Computed properties of LuWAs3 (R-3c)

This crystal was built from LaWN3 (R3c) by replacing N by As, then replacing La by Lu.

PBEsol: plane-wave DFT (VASP), gave the structure
PET-MAD-S 1.6: machine-learned potential, relaxed for itself

Computing times, on virtual CPUs of a shared server
Method | k-points | One run
PBEsol (VASP) | 5×5×5 | 2.1 min on 1 CPU
TPSS (VASP) | 5×5×5 | 3.5 min on 1 CPU
PET-MAD-S 1.6 | n/a | under 1 s on 1 CPU
One run is the wall time to compute the 10-atom cell from scratch, at fixed geometry with those k-points, plus any analysis of its bands, orbitals and charges, which differs between methods.

A machine-learned potential finds that this structure, once disturbed, distorts and gains at least 130 meV per atom. The density of states is a broadened average over interpolated bands, and can be 20% or more from the value at the Fermi level itself.

The crystal is trigonal (R-3c). Its primitive cell in JSON:
{"lattice_angstrom": [[3.5839, 2.0692, 4.6541], [-3.5839, 2.0692, 4.6541], [0.0, -4.1384, 4.6541]], "species": ["As", "As", "As", "As", "As", "As", "Lu", "Lu", "W", "W"], "fractional": [[0.9369, 0.1558, 0.5463], [0.6558, 0.4369, 0.0463], [0.0463, 0.6558, 0.4369], [0.4369, 0.0463, 0.6558], [0.5463, 0.9369, 0.1558], [0.1558, 0.5463, 0.9369], [0.5463, 0.5463, 0.5463], [0.0463, 0.0463, 0.0463], [0.7963, 0.7963, 0.7963], [0.2963, 0.2963, 0.2963]]}

Method | Formation energy (eV/atom) | Volume per atom (Å³) | Density of states at E_F (states/eV per atom)
PBEsol | −0.191 | 20.71 | 0.62
PET-MAD-S 1.6 | −0.300 | 20.92 | n/a

It has no band gap in PBEsol, and the states at the Fermi level are mainly W d and As p.

At 0 K, PET-MAD-S 1.6 finds it unstable against strain.